Relaxed structures: AlBNP

Biaxial strain was applied to AlBNP in the (0001) plane. Positive strain is tensile. Indices refer to the conventional cell of the ordered crystal (P-6m2). The atoms and the rest of the lattice relaxed, so that the only stress is the imposed one.

AlBNP (P-6m2), -0.75% biaxial strain in the (0001) plane, relaxed in PBE+D3(BJ) (VASP):
{"group": "P-6m2", "cell": {"a": 3.137, "c": 6.49}, "sites": [["Al", "1d", "1/3", "2/3", 0.5], ["B", "1a", 0, 0, 0], ["N", "1f", "2/3", "1/3", 0.5], ["P", "1c", "1/3", "2/3", 0]]}

AlBNP (P-6m2), +0.75% biaxial strain in the (0001) plane, relaxed in PBE+D3(BJ) (VASP):
{"group": "P-6m2", "cell": {"a": 3.184, "c": 6.463}, "sites": [["Al", "1d", "1/3", "2/3", 0.5], ["B", "1a", 0, 0, 0], ["N", "1f", "2/3", "1/3", 0.5], ["P", "1c", "1/3", "2/3", 0]]}

AlBNP (P-6m2), +1.5% biaxial strain in the (0001) plane, relaxed in PBE+D3(BJ) (VASP):
{"group": "P-6m2", "cell": {"a": 3.208, "c": 6.447}, "sites": [["Al", "1d", "1/3", "2/3", 0.5], ["B", "1a", 0, 0, 0], ["N", "1f", "2/3", "1/3", 0.5], ["P", "1c", "1/3", "2/3", 0]]}

AlBNP (P-6m2), +1.5% biaxial strain in the (0001) plane, other dimensions held, relaxed in PBE+D3(BJ) (VASP):
{"group": "P-6m2", "cell": {"a": 3.208, "c": 6.477}, "sites": [["Al", "1d", "1/3", "2/3", 0.5], ["B", "1a", 0, 0, 0], ["N", "1f", "2/3", "1/3", 0.5], ["P", "1c", "1/3", "2/3", 0]]}
